Relaxed structures: TiPtSi2

Films of TiPtSi2 with (100) faces were cut to different thicknesses. Each has the bulk's composition, and bare surfaces. Indices refer to the conventional cell of the ordered crystal (Pmn21). The in-plane lattice was held at the bulk's, and all atoms relaxed.

TiPtSi2 (Pmn21), relaxed in PBE (GPAW):
{"group": "Pmn2_1", "cell": {"a": 4.047, "b": 5.672, "c": 5.114}, "sites": [["Pt", "2a", 0, 0.1033, 0.3659], ["Si", "2a", 0, 0.1714, 0.8572], ["Si", "2a", 0, 0.7137, 0.641], ["Ti", "2a", 0, 0.5877, 0.1359]]}

The (100) surface of TiPtSi2 (Pmn21), 4.0 Å film, relaxed in PBE (GPAW):
8
Lattice="5.6718 0 0 0 5.1141 0 0 0 15.0203" pbc="T T F"
Pt 0.561 1.863 6.414
Si 4.19 3.19 6.446
Si 0.671 4.528 6.362
Ti 3.404 0.647 6.896
Ti 2.268 3.204 8.124
Si 1.482 0.633 8.574
Pt 5.111 4.42 8.606
Si 5 1.971 8.658

The (100) surface of TiPtSi2 (Pmn21), 6.1 Å film, relaxed in PBE (GPAW):
12
Lattice="5.6718 0 0 0 5.1141 0 0 0 17.0405" pbc="T T F"
Si 4.13 3.264 6.362
Si 0.974 4.42 6.39
Pt 0.603 1.889 6.581
Ti 3.315 0.698 6.817
Si 1.472 0.577 8.52
Si 4.745 1.968 8.52
Ti 2.327 3.204 8.52
Pt 5.042 4.393 8.52
Ti 3.315 0.698 10.223
Pt 0.603 1.889 10.46
Si 4.13 3.264 10.679
Si 0.974 4.42 10.651

The (100) surface of TiPtSi2 (Pmn21), 8.1 Å film, relaxed in PBE (GPAW):
16
Lattice="5.6718 0 0 0 5.1141 0 0 0 19.0608" pbc="T T F"
Si 4.161 3.264 6.386
Si 0.877 4.432 6.421
Pt 0.568 1.849 6.517
Ti 3.351 0.667 6.769
Si 1.561 0.683 8.508
Si 4.713 1.886 8.506
Ti 2.345 3.273 8.484
Pt 5.058 4.402 8.588
Pt 0.614 1.845 10.473
Ti 3.327 0.716 10.577
Si 4.11 3.24 10.553
Si 0.959 4.443 10.555
Ti 2.321 3.224 12.292
Pt 5.104 4.406 12.543
Si 4.795 1.875 12.639
Si 1.511 0.707 12.675
